Co2HfO4 (P41)

The starting structure is that of Zn2TiO4 (P4122), with Zn replaced by Co, and Ti replaced by Hf.

Method
VASP relaxed the atoms and the lattice in PBE+U, with PBE PAW potentials (O, Co, Hf_pv), a 520 eV cutoff, Gaussian smearing of 0.05 eV, U = 3.32 eV on Co d and 4×4×3 k-points along the computed cell's own vectors. r2SCAN was run once at that geometry, with no U, from the same starting spins. The spins are collinear and spin–orbit coupling is left out, so no moment has an orbital part. An atom's moment is the part within a sphere round it, so the atoms' moments needn't add up to the cell's. In a test, such moments on V to Ni lay typically 0.2 to 0.4 μB from measured ordered moments. In a test, a search of spin orders like the one below ended with antiparallel spins for three in four known antiferromagnets, and with parallel ones for seven in eight ferromagnets.

Computing times, on virtual CPUs of a shared server
Method | k-points | Work | Runs | Total CPU time
PBE+U (VASP) | 4×4×3 | 1 cell of 28 atoms, relaxed | 6 | 6 h
r2SCAN (VASP) | 4×4×3 | 1 cell of 28 atoms, fixed geometry | 1 | 4.9 h
A total includes any relaxation, mostly from another method's geometry, and further runs for band edges, spin states, other properties or references, whose cells and meshes can differ.

The relaxed crystal lies within 0.1 Å of the higher symmetry P4122. In a test of crystals so near a higher symmetry, about one in twenty had stopped over 1 meV per atom short of its minimum. The PBE+U formation energy is against the pure elements, each relaxed by the same method but with no U on Co. It includes the fitted corrections of Wang et al. (2021) that the Materials Project uses: −0.687 eV for each O and −1.638 eV for each Co. In a test on known compounds, such values lay typically 0.05 eV per atom from measured enthalpies, and over 0.18 in one case of ten. It doesn't show whether the crystal is stable against other compounds.

Structure
The crystal is tetragonal (P41). Its 28-atom cell in POSCAR format:
Co2HfO4
1.0
6.2023 0 0
0 6.2023 0
0 0 8.6787
O Co Hf
16 8 4
Direct
0.9936 0.7441 0.2584
0.2559 0.9936 0.5084
0.7441 0.0064 0.0084
0.9927 0.255 0.242
0.0073 0.745 0.742
0.0064 0.2559 0.7584
0.745 0.9927 0.492
0.255 0.0073 0.992
0.5224 0.2592 0.2395
0.7408 0.5224 0.4895
0.2592 0.4776 0.9895
0.5227 0.7407 0.2609
0.4773 0.2593 0.7609
0.4776 0.7408 0.7395
0.2593 0.5227 0.5109
0.7407 0.4773 0.0109
0.2551 0.2556 0.3747
0.7444 0.2551 0.6247
0.2556 0.7449 0.1247
0.7449 0.7444 0.8747
0.0011 0.2306 0.9994
0.7694 0.0011 0.2494
0.2306 0.9989 0.7494
0.9989 0.7694 0.4994
0.5003 0.228 0.0001
0.772 0.5003 0.2501
0.228 0.4997 0.7501
0.4997 0.772 0.5001

Spin moments in μB, in the same order of atoms:
PBE+U: −0.03 0.03 0.03 0.04 0.04 −0.03 −0.04 −0.04 0.00 0.00 0.00 −0.06 −0.06 0.00 0.06 0.06 2.70 −2.70 −2.70 2.70 2.69 −2.69 −2.69 2.69 0.00 0.00 0.00 0.00
r2SCAN: −0.04 0.04 0.04 0.06 0.06 −0.04 −0.06 −0.06 0.00 0.00 0.00 −0.08 −0.08 0.00 0.08 0.08 2.65 −2.65 −2.65 2.65 2.64 −2.64 −2.64 2.64 0.00 0.00 0.00 0.00

Results
Property | Method and value
Net spin moment of the 28-atom cell | PBE+U gives 0.00 μB, r2SCAN gives 0.00 μB
Formation energy | PBE+U gives −2.434 eV/atom
Volume | PBE+U gives 11.92 Å³ per atom

In PBE+U the state given has antiparallel spins that cancel, and a gap at the computed k-points. Its spins started with sizes of 4 μB on Co. The crystal was first relaxed from a start with parallel spins, and two other patterns of signs were then tried at that geometry. The lower lay 17 meV per atom of Co below the first state, so it was relaxed in its turn and is the one given. The first had parallel spins, with a net moment of 24.00 μB for this cell. An order that wasn't tried may lie lower. The relaxation kept the symmetry of the atoms and their starting spins. Any distortions of under 0.02 Å were then averaged out. The crystal started in the space group P4122 and ended in P41. That change may belong to this one state at 0 K, and need not be seen in a sample.